Relaxed structures: HCdOCl

In HCdOCl, one Cl atom in 8 was replaced by S or Br. All runs used one cell of 32 atoms, in which the atoms and the lattice relaxed.

HCdOCl (P63mc), relaxed in r2SCAN (VASP):
{"group": "P6_3mc", "cell": {"a": 3.695, "c": 10.258}, "sites": [["Cd", "2b", "1/3", "2/3", 0.0087], ["Cl", "2b", "1/3", "2/3", 0.3432], ["H", "2a", 0, 0, 0.1816], ["O", "2a", 0, 0, 0.0869]]}

S substituting for Cl in HCdOCl (P63mc), 1 in 8, spin-polarized, relaxed in r2SCAN (VASP):
{"group": "P3m1", "cell": {"a": 7.358, "c": 10.375}, "sites": [["Cd", "1a", 0, 0, 0.4878], ["Cd", "1b", "1/3", "2/3", 0.9888], ["Cd", "3d", 0.3285, 0.1643, 0.9923], ["Cd", "3d", 0.5003, 0.0006, 0.4939], ["Cl", "1b", "1/3", "2/3", 0.6571], ["Cl", "3d", 0.0013, 0.5006, 0.1565], ["Cl", "3d", 0.3324, 0.1662, 0.656], ["H", "1c", "2/3", "1/3", 0.3198], ["H", "1c", "2/3", "1/3", 0.8228], ["H", "3d", 0.168, 0.3361, 0.3203], ["H", "3d", 0.1687, 0.3374, 0.8159], ["O", "1c", "2/3", "1/3", 0.4134], ["O", "1c", "2/3", "1/3", 0.9165], ["O", "3d", 0.1679, 0.3358, 0.4139], ["O", "3d", 0.1683, 0.3366, 0.9096], ["S", "1a", 0, 0, 0.1553]]}

S substituting for Cl in HCdOCl (P63mc), 1 in 8, spin-polarized, relaxed in PBE (VASP):
{"group": "P3m1", "cell": {"a": 7.43, "c": 10.814}, "sites": [["Cd", "1a", 0, 0, 0.4922], ["Cd", "1b", "1/3", "2/3", 0.9891], ["Cd", "3d", 0.3278, 0.1639, 0.9945], ["Cd", "3d", 0.5002, 0.0003, 0.4945], ["Cl", "1b", "1/3", "2/3", 0.6501], ["Cl", "3d", 0.0025, 0.5012, 0.1506], ["Cl", "3d", 0.3333, 0.1666, 0.6498], ["H", "1c", "2/3", "1/3", 0.3236], ["H", "1c", "2/3", "1/3", 0.828], ["H", "3d", 0.1665, 0.3331, 0.3242], ["H", "3d", 0.1689, 0.3377, 0.8195], ["O", "1c", "2/3", "1/3", 0.4141], ["O", "1c", "2/3", "1/3", 0.9187], ["O", "3d", 0.1671, 0.3342, 0.4147], ["O", "3d", 0.1686, 0.3371, 0.9101], ["S", "1a", 0, 0, 0.1475]]}

Br substituting for Cl in HCdOCl (P63mc), 1 in 8, relaxed in r2SCAN (VASP):
{"group": "P3m1", "cell": {"a": 7.406, "c": 10.337}, "sites": [["Br", "1a", 0, 0, 0.1648], ["Cd", "1a", 0, 0, 0.4902], ["Cd", "1b", "1/3", "2/3", 0.9925], ["Cd", "3d", 0.335, 0.1675, 0.987], ["Cd", "3d", 0.5002, 0.0004, 0.4936], ["Cl", "1b", "1/3", "2/3", 0.658], ["Cl", "3d", 0.3324, 0.1662, 0.6562], ["Cl", "3d", 0.5007, 0.0014, 0.1536], ["H", "1c", "2/3", "1/3", 0.3206], ["H", "1c", "2/3", "1/3", 0.8153], ["H", "3d", 0.1686, 0.3373, 0.8176], ["H", "3d", 0.1689, 0.3377, 0.3218], ["O", "1c", "2/3", "1/3", 0.4146], ["O", "1c", "2/3", "1/3", 0.9093], ["O", "3d", 0.1672, 0.3344, 0.9116], ["O", "3d", 0.168, 0.336, 0.4158]]}

Br substituting for Cl in HCdOCl (P63mc), 1 in 8, relaxed in PBE (VASP):
{"group": "P3m1", "cell": {"a": 7.478, "c": 10.778}, "sites": [["Br", "1a", 0, 0, 0.1606], ["Cd", "1a", 0, 0, 0.4931], ["Cd", "1b", "1/3", "2/3", 0.9927], ["Cd", "3d", 0.3349, 0.1675, 0.9894], ["Cd", "3d", 0.5001, 0.0002, 0.4949], ["Cl", "1b", "1/3", "2/3", 0.6512], ["Cl", "3d", 0.333, 0.1665, 0.6499], ["Cl", "3d", 0.5004, 0.0008, 0.1465], ["H", "1c", "2/3", "1/3", 0.3246], ["H", "1c", "2/3", "1/3", 0.8196], ["H", "3d", 0.1673, 0.3346, 0.3255], ["H", "3d", 0.1675, 0.335, 0.8214], ["O", "1c", "2/3", "1/3", 0.4155], ["O", "1c", "2/3", "1/3", 0.9104], ["O", "3d", 0.1668, 0.3336, 0.9123], ["O", "3d", 0.1675, 0.3349, 0.4164]]}
